Relaxed structures: HfSi3O8

In HfSi3O8 at 3 GPa, every Si atom was replaced by Ti or Sn. Each began in the structure of HfSi3O8, and the atoms and the lattice relaxed at 3 GPa within its symmetry.

HfSi3O8 (Fmm2), at 3 GPa, relaxed in PBE (SIESTA):
{"group": "Fmm2", "cell": {"a": 5.478, "b": 12.972, "c": 13.748}, "sites": [["Hf", "4a", 0, 0, 0.1764], ["O", "8b", 0.25, 0.25, 0.4831], ["O", "8c", 0, 0.103, 0.9028], ["O", "8c", 0, 0.1244, 0.0986], ["O", "8d", 0.2346, 0, 0.7651], ["Si", "4a", 0, 0, 0.8362], ["Si", "8c", 0, 0.1828, 0.994]]}

HfTi3O8 (Fmm2), at 3 GPa, relaxed in PBEsol (VASP):
{"group": "Fmm2", "cell": {"a": 6.021, "b": 14.095, "c": 14.347}, "sites": [["Hf", "4a", 0, 0, 0.1781], ["O", "8b", 0.25, 0.25, 0.4942], ["O", "8c", 0, 0.1043, 0.8984], ["O", "8c", 0, 0.1121, 0.1022], ["O", "8d", 0.2413, 0, 0.7551], ["Ti", "4a", 0, 0, 0.8269], ["Ti", "8c", 0, 0.1811, 0.9976]]}

HfTi3O8 (Fmm2), at 3 GPa, relaxed in PBE (SIESTA):
{"group": "Fmm2", "cell": {"a": 6.044, "b": 14.177, "c": 14.419}, "sites": [["Hf", "4a", 0, 0, 0.1778], ["O", "8b", 0.25, 0.25, 0.4937], ["O", "8c", 0, 0.1044, 0.8983], ["O", "8c", 0, 0.1129, 0.1027], ["O", "8d", 0.2413, 0, 0.7552], ["Ti", "4a", 0, 0, 0.8272], ["Ti", "8c", 0, 0.1811, 0.9976]]}

HfSn3O8 (Fmm2), at 3 GPa, relaxed in PBEsol (VASP):
{"group": "Fmm2", "cell": {"a": 6.342, "b": 14.677, "c": 14.58}, "sites": [["Hf", "4a", 0, 0, 0.1813], ["O", "8b", 0.25, 0.25, 0.0115], ["O", "8c", 0, 0.1032, 0.1027], ["O", "8c", 0, 0.1196, 0.8806], ["O", "8d", 0.2484, 0, 0.2544], ["Sn", "4a", 0, 0, 0.8254], ["Sn", "8c", 0, 0.1802, 0.9975]]}

HfSn3O8 (Fmm2), at 3 GPa, relaxed in PBE (SIESTA) (doubtful: it relaxed to a cell whose proportions differ from the given one's by over 8%):
{"group": "Fmm2", "cell": {"a": 6.502, "b": 15.177, "c": 13.517}, "sites": [["Hf", "4a", 0, 0, 0.1814], ["O", "8b", 0.25, 0.25, 0.0331], ["O", "8c", 0, 0.0975, 0.0929], ["O", "8c", 0, 0.13, 0.8614], ["O", "8d", 0.2392, 0, 0.264], ["Sn", "4a", 0, 0, 0.8328], ["Sn", "8c", 0, 0.188, 0.9916]]}
